Relaxed structures: Rh3In4

In Rh3In4, every Rh atom was replaced by Cu, Pt or Au. Each began in the structure of Rh3In4, and the atoms and the lattice relaxed within its symmetry.

Cu3In4 (R-3m), unstable to distortion according to a learned potential, relaxed in PBEsol:
{"group": "R-3m", "cell": {"a": 4.494, "c": 21.899}, "sites": [["Cu", "3a", 0, 0, 0], ["Cu", "6c", 0, 0, 0.2515], ["In", "6c", 0, 0, 0.1287], ["In", "6c", 0, 0, 0.38]]}

Pt3In4 (R-3m), relaxed in PBEsol:
{"group": "R-3m", "cell": {"a": 4.57, "c": 22.285}, "sites": [["In", "6c", 0, 0, 0.1277], ["In", "6c", 0, 0, 0.378], ["Pt", "3a", 0, 0, 0], ["Pt", "6c", 0, 0, 0.249]]}

Au3In4 (R-3m), relaxed in PBEsol:
{"group": "R-3m", "cell": {"a": 4.54, "c": 25.879}, "sites": [["Au", "3a", 0, 0, 0], ["Au", "6c", 0, 0, 0.2407], ["In", "6c", 0, 0, 0.1292], ["In", "6c", 0, 0, 0.3774]]}

Pt3In4 (R-3m), held on the lattice of Rh3In4, relaxed in r2SCAN:
{"group": "R-3m", "cell": {"a": 4.503, "c": 21.886}, "sites": [["In", "6c", 0, 0, 0.1281], ["In", "6c", 0, 0, 0.3791], ["Pt", "3a", 0, 0, 0], ["Pt", "6c", 0, 0, 0.2493]]}

Pt3In4 (R-3m), held on the lattice of Rh3In4, relaxed in PBEsol:
{"group": "R-3m", "cell": {"a": 4.482, "c": 21.75}, "sites": [["In", "6c", 0, 0, 0.1285], ["In", "6c", 0, 0, 0.3797], ["Pt", "3a", 0, 0, 0], ["Pt", "6c", 0, 0, 0.2502]]}
